Relaxed structures: SnSe

In SnSe, a fraction x of the Sn atoms was replaced by Sr. Every composition used one cell of 8 atoms with 4 of these sites, and the atoms and the lattice relaxed.

SnSe (Fm-3m), relaxed in MS0 (VASP):
{"group": "Fm-3m", "cell": {"a": 5.987}, "sites": [["Se", "4b", 0, 0, 0.5], ["Sn", "4a", 0, 0, 0]]}

SnSe (Fm-3m), relaxed in vdW-DF (SIESTA):
{"group": "Fm-3m", "cell": {"a": 6.258}, "sites": [["Se", "4b", 0, 0, 0.5], ["Sn", "4a", 0, 0, 0]]}

SrSn3Se4 (Pm-3m), relaxed in LDA (VASP):
{"group": "Pm-3m", "cell": {"a": 5.968}, "sites": [["Se", "1b", 0.5, 0.5, 0.5], ["Se", "3d", 0, 0, 0.5], ["Sn", "3c", 0, 0.5, 0.5], ["Sr", "1a", 0, 0, 0]]}

SrSn3Se4 (Pm-3m), relaxed in r2SCAN (VASP):
{"group": "Pm-3m", "cell": {"a": 6.097}, "sites": [["Se", "1b", 0.5, 0.5, 0.5], ["Se", "3d", 0, 0, 0.5], ["Sn", "3c", 0, 0.5, 0.5], ["Sr", "1a", 0, 0, 0]]}

SrSn3Se4 (Pm-3m), relaxed in MS0 (VASP):
{"group": "Pm-3m", "cell": {"a": 6.08}, "sites": [["Se", "1b", 0.5, 0.5, 0.5], ["Se", "3d", 0, 0, 0.5], ["Sn", "3c", 0, 0.5, 0.5], ["Sr", "1a", 0, 0, 0]]}

SrSnSe2 (P4/mmm), relaxed in PBEsol (Quantum ESPRESSO):
{"group": "P4/mmm", "cell": {"a": 4.299, "c": 6.09}, "sites": [["Se", "1b", 0, 0, 0.5], ["Se", "1c", 0.5, 0.5, 0], ["Sn", "1d", 0.5, 0.5, 0.5], ["Sr", "1a", 0, 0, 0]]}

SrSnSe2 (P4/mmm), relaxed in LDA (VASP):
{"group": "P4/mmm", "cell": {"a": 4.264, "c": 6.04}, "sites": [["Se", "1b", 0, 0, 0.5], ["Se", "1c", 0.5, 0.5, 0], ["Sn", "1d", 0.5, 0.5, 0.5], ["Sr", "1a", 0, 0, 0]]}

SrSnSe2 (P4/mmm), relaxed in MS0 (VASP):
{"group": "P4/mmm", "cell": {"a": 4.359, "c": 6.178}, "sites": [["Se", "1b", 0, 0, 0.5], ["Se", "1c", 0.5, 0.5, 0], ["Sn", "1d", 0.5, 0.5, 0.5], ["Sr", "1a", 0, 0, 0]]}

Sr3SnSe4 (Pm-3m), unstable to distortion according to a learned potential, relaxed in LDA (VASP):
{"group": "Pm-3m", "cell": {"a": 6.091}, "sites": [["Se", "1a", 0, 0, 0], ["Se", "3c", 0, 0.5, 0.5], ["Sn", "1b", 0.5, 0.5, 0.5], ["Sr", "3d", 0, 0, 0.5]]}

Sr3SnSe4 (Pm-3m), unstable to distortion according to a learned potential, relaxed in r2SCAN (VASP):
{"group": "Pm-3m", "cell": {"a": 6.226}, "sites": [["Se", "1a", 0, 0, 0], ["Se", "3c", 0, 0.5, 0.5], ["Sn", "1b", 0.5, 0.5, 0.5], ["Sr", "3d", 0, 0, 0.5]]}

Sr3SnSe4 (Pm-3m), unstable to distortion according to a learned potential, relaxed in MS0 (VASP):
{"group": "Pm-3m", "cell": {"a": 6.24}, "sites": [["Se", "1a", 0, 0, 0], ["Se", "3c", 0, 0.5, 0.5], ["Sn", "1b", 0.5, 0.5, 0.5], ["Sr", "3d", 0, 0, 0.5]]}

SrSe (Fm-3m), relaxed in MS0 (VASP):
{"group": "Fm-3m", "cell": {"a": 6.299}, "sites": [["Se", "4b", 0, 0, 0.5], ["Sr", "4a", 0, 0, 0]]}

SrSe (Fm-3m), relaxed in vdW-DF (SIESTA):
{"group": "Fm-3m", "cell": {"a": 6.395}, "sites": [["Se", "4b", 0, 0, 0.5], ["Sr", "4a", 0, 0, 0]]}
